Relaxed structures: SnHfNb2S8

In SnHfNb2S8, every Nb atom was replaced by V or Ta. Each began in the structure of SnHfNb2S8, and the atoms and the lattice relaxed within its symmetry.

SnHfNb2S8 (P2/m), relaxed in rVV10 (our DFT code):
{"group": "P2/m", "cell": {"a": 6.358, "b": 3.565, "c": 11.599, "beta": 90.43}, "sites": [["Hf", "1c", 0, 0, 0.5], ["Nb", "1e", 0.5, 0.5, 0], ["Nb", "1h", 0.5, 0.5, 0.5], ["S", "2m", 0.3385, 0, 0.6263], ["S", "2m", 0.3454, 0, 0.1268], ["S", "2n", 0.1734, 0.5, 0.3732], ["S", "2n", 0.1878, 0.5, 0.8712], ["Sn", "1a", 0, 0, 0]]}

SnHfNb2S8 (P2/m), relaxed in HSE06+D3(BJ) (our DFT code):
{"group": "P2/m", "cell": {"a": 6.175, "b": 3.444, "c": 11.245, "beta": 90.78}, "sites": [["Hf", "1c", 0, 0, 0.5], ["Nb", "1e", 0.5, 0.5, 0], ["Nb", "1h", 0.5, 0.5, 0.5], ["S", "2m", 0.339, 0, 0.6302], ["S", "2m", 0.3435, 0, 0.1297], ["S", "2n", 0.1751, 0.5, 0.369], ["S", "2n", 0.1808, 0.5, 0.8701], ["Sn", "1a", 0, 0, 0]]}

SnHfNb2S8 (P2/m), relaxed in vdW-DF-C09 (SIESTA):
{"group": "P2/m", "cell": {"a": 6.219, "b": 3.478, "c": 11.252, "beta": 90.46}, "sites": [["Hf", "1c", 0, 0, 0.5], ["Nb", "1e", 0.5, 0.5, 0], ["Nb", "1h", 0.5, 0.5, 0.5], ["S", "2m", 0.3381, 0, 0.631], ["S", "2m", 0.3471, 0, 0.1321], ["S", "2n", 0.1736, 0.5, 0.3686], ["S", "2n", 0.1885, 0.5, 0.8652], ["Sn", "1a", 0, 0, 0]]}

SnHfTa2S8 (P2/m), relaxed in r2SCAN+D3(BJ) (our DFT code):
{"group": "P2/m", "cell": {"a": 6.254, "b": 3.503, "c": 11.693, "beta": 90.65}, "sites": [["Hf", "1c", 0, 0, 0.5], ["S", "2m", 0.3413, 0, 0.6237], ["S", "2m", 0.3449, 0, 0.1234], ["S", "2n", 0.175, 0.5, 0.3753], ["S", "2n", 0.1843, 0.5, 0.8752], ["Sn", "1a", 0, 0, 0], ["Ta", "1e", 0.5, 0.5, 0], ["Ta", "1h", 0.5, 0.5, 0.5]]}

SnHfTa2S8 (P2/m), relaxed in HSE06+D3(BJ) (our DFT code):
{"group": "P2/m", "cell": {"a": 6.188, "b": 3.447, "c": 11.271, "beta": 90.9}, "sites": [["Hf", "1c", 0, 0, 0.5], ["S", "2m", 0.3412, 0, 0.6294], ["S", "2m", 0.3449, 0, 0.1286], ["S", "2n", 0.1757, 0.5, 0.3695], ["S", "2n", 0.1823, 0.5, 0.8706], ["Sn", "1a", 0, 0, 0], ["Ta", "1e", 0.5, 0.5, 0], ["Ta", "1h", 0.5, 0.5, 0.5]]}

SnHfTa2S8 (P2/m), relaxed in vdW-DF-C09 (SIESTA):
{"group": "P2/m", "cell": {"a": 6.226, "b": 3.475, "c": 11.263, "beta": 90.69}, "sites": [["Hf", "1c", 0, 0, 0.5], ["S", "2m", 0.3412, 0, 0.6301], ["S", "2m", 0.3493, 0, 0.1309], ["S", "2n", 0.1753, 0.5, 0.369], ["S", "2n", 0.1906, 0.5, 0.8658], ["Sn", "1a", 0, 0, 0], ["Ta", "1e", 0.5, 0.5, 0], ["Ta", "1h", 0.5, 0.5, 0.5]]}

SnHfV2S8 (P2/m), held on the lattice of SnHfNb2S8, spin-polarized, relaxed in rVV10 (our DFT code):
{"group": "P2/m", "cell": {"a": 6.358, "b": 3.565, "c": 11.599, "beta": 90.43}, "sites": [["Hf", "1c", 0, 0, 0.5], ["S", "2m", 0.3495, 0, 0.6178], ["S", "2m", 0.3532, 0, 0.1194], ["S", "2n", 0.1785, 0.5, 0.3764], ["S", "2n", 0.1972, 0.5, 0.876], ["Sn", "1a", 0, 0, 0], ["V", "1e", 0.5, 0.5, 0], ["V", "1h", 0.5, 0.5, 0.5]]}

SnHfV2S8 (P2/m), held on the lattice of SnHfNb2S8, spin-polarized, relaxed in r2SCAN+D3(BJ) (our DFT code):
{"group": "P2/m", "cell": {"a": 6.252, "b": 3.507, "c": 11.653, "beta": 90.48}, "sites": [["Hf", "1c", 0, 0, 0.5], ["S", "2m", 0.3494, 0, 0.6162], ["S", "2m", 0.3512, 0, 0.1181], ["S", "2n", 0.1778, 0.5, 0.3778], ["S", "2n", 0.1827, 0.5, 0.8789], ["Sn", "1a", 0, 0, 0], ["V", "1e", 0.5, 0.5, 0], ["V", "1h", 0.5, 0.5, 0.5]]}
